Relaxed structures: Ga2Te5

In Ga2Te5, one Ga atom in 8 was replaced by S or Ag. All runs used one cell of 28 atoms, in which the atoms and the lattice relaxed.

S substituting for Ga in Ga2Te5 (I4/m), 1 in 8, spin-polarized, relaxed in r2SCAN (VASP):
28
Lattice="-8.2549 -0.022 7.1168 -7.9987 -0.0017 -6.8194 -0.1397 -8.1733 6.9794" pbc="T T T"
Te -6.629 -2.592 -3.347
Te -10.675 -1.322 -3.235
Ga -8.027 -4.05 -1.6
Te -9.559 -2.734 0.144
Te -6.683 -5.532 0.182
Te -13.641 -1.431 0.222
Te -8.096 -0.093 0.255
Te -5.642 -1.681 0.43
Ga -8.158 -4.144 1.893
Ga -12.117 -0.03 1.917
Ga -4.258 -0.02 1.874
Te -10.613 -1.586 3.375
Te -5.387 -6.71 3.54
Te -9.606 -5.596 3.578
Te -12.205 -4.011 3.601
Te -4 -3.978 3.555
Te -6.813 -2.706 3.646
S -4.318 -8.01 5.364
Ga -8.228 -4.154 5.377
Ga -12.361 -8.14 5.462
Te -3.012 -6.759 7.027
Te -9.718 -2.723 7.079
Te -8.277 -0.064 7.068
Te -10.958 -6.709 7.157
Te -6.844 -5.551 7.158
Ga -8.268 -4.075 8.847
Te -5.795 -6.771 10.569
Te -9.667 -5.523 10.588

S substituting for Ga in Ga2Te5 (I4/m), 1 in 8, spin-polarized, relaxed in PBEsol (GPAW):
28
Lattice="-7.9325 0.0077 6.9625 -7.7144 -0.0001 -6.704 -0.1053 -7.8317 6.8286" pbc="T T T"
Te -6.385 -2.362 -3.302
Te -10.11 -1.268 -3.211
Ga -7.77 -3.88 -1.599
Te -9.352 -2.608 0.139
Te -6.281 -5.287 0.152
Te -13.096 -1.516 0.195
Te -7.82 -0.021 0.229
Te -5.368 -1.675 0.323
Ga -7.841 -3.954 1.829
Ga -11.648 -0.025 1.872
Te -5.355 -6.435 3.38
Te -3.865 -3.831 3.441
Te -10.07 -1.463 3.361
Te -9.217 -5.492 3.496
Te -11.735 -3.847 3.523
Te -6.54 -2.41 3.523
Ga -7.904 -3.934 5.248
Ga -11.841 -7.822 5.314
S -4.268 -7.657 5.31
Te -2.808 -6.342 6.854
Te -9.499 -2.59 6.922
Te -7.971 -0.034 6.926
Te -10.497 -6.273 6.976
Te -6.419 -5.279 6.998
Ga -4.138 -7.824 8.658
Ga -7.957 -3.884 8.657
Te -5.654 -6.478 10.348
Te -9.285 -5.443 10.354

Ag substituting for Ga in Ga2Te5 (I4/m), 1 in 8, relaxed in r2SCAN (VASP):
{"group": "I-4", "cell": {"a": 11.352, "c": 14.058}, "sites": [["Ag", "2c", 0, 0.5, 0.25], ["Ga", "2a", 0, 0, 0], ["Ga", "2b", 0, 0, 0.5], ["Ga", "2d", 0, 0.5, 0.75], ["Ga", "4e", 0, 0, 0.2513], ["Ga", "4f", 0, 0.5, 0.5066], ["Te", "8g", 0.0063, 0.3225, 0.1145], ["Te", "8g", 0.0065, 0.8256, 0.8749], ["Te", "8g", 0.0078, 0.8232, 0.3759], ["Te", "8g", 0.008, 0.3225, 0.6282], ["Te", "8g", 0.2447, 0.7459, 0.1238]]}

Ag substituting for Ga in Ga2Te5 (I4/m), 1 in 8, relaxed in PBEsol (GPAW):
{"group": "I-4", "cell": {"a": 10.935, "c": 13.794}, "sites": [["Ag", "2c", 0, 0.5, 0.25], ["Ga", "2a", 0, 0, 0], ["Ga", "2b", 0, 0, 0.5], ["Ga", "2d", 0, 0.5, 0.75], ["Ga", "4e", 0, 0, 0.2521], ["Ga", "4f", 0, 0.5, 0.5038], ["Te", "8g", 0.0161, 0.8143, 0.3762], ["Te", "8g", 0.0161, 0.3141, 0.6273], ["Te", "8g", 0.0172, 0.3137, 0.1173], ["Te", "8g", 0.0178, 0.8175, 0.8747], ["Te", "8g", 0.2446, 0.7485, 0.1249]]}
